Relaxed structures: ScInN2

In ScInN2, every In atom was replaced by Al or Ga. Each began in the structure of ScInN2, and the atoms and the lattice relaxed within its symmetry.

ScInN2 (R-3m), relaxed in PBEsol (Quantum ESPRESSO):
{"group": "R-3m", "cell": {"a": 3.231, "c": 31.356}, "sites": [["In", "6c", 0, 0, 0.1234], ["N", "3a", 0, 0, 0], ["N", "3b", 0, 0, 0.5], ["N", "6c", 0, 0, 0.2533], ["Sc", "6c", 0, 0, 0.3742]]}

ScAlN2 (R-3m), relaxed in PBEsol (Quantum ESPRESSO):
{"group": "R-3m", "cell": {"a": 3.023, "c": 29.537}, "sites": [["Al", "6c", 0, 0, 0.1273], ["N", "3a", 0, 0, 0], ["N", "3b", 0, 0, 0.5], ["N", "6c", 0, 0, 0.2441], ["Sc", "6c", 0, 0, 0.378]]}

ScGaN2 (R-3m), unstable to distortion according to a learned potential, relaxed in PBEsol (Quantum ESPRESSO):
{"group": "R-3m", "cell": {"a": 3.09, "c": 29.833}, "sites": [["Ga", "6c", 0, 0, 0.126], ["N", "3a", 0, 0, 0], ["N", "3b", 0, 0, 0.5], ["N", "6c", 0, 0, 0.2468], ["Sc", "6c", 0, 0, 0.3771]]}

ScGaN2 (R-3m), held on the lattice of ScInN2, relaxed in PBEsol (Quantum ESPRESSO):
{"group": "R-3m", "cell": {"a": 3.231, "c": 31.354}, "sites": [["Ga", "6c", 0, 0, 0.1257], ["N", "3a", 0, 0, 0], ["N", "3b", 0, 0, 0.5], ["N", "6c", 0, 0, 0.2476], ["Sc", "6c", 0, 0, 0.3767]]}

ScGaN2 (R-3m), held on the lattice of ScInN2, relaxed in r2SCAN (VASP):
{"group": "R-3m", "cell": {"a": 3.254, "c": 31.612}, "sites": [["Ga", "6c", 0, 0, 0.1259], ["N", "3a", 0, 0, 0], ["N", "3b", 0, 0, 0.5], ["N", "6c", 0, 0, 0.2472], ["Sc", "6c", 0, 0, 0.3769]]}
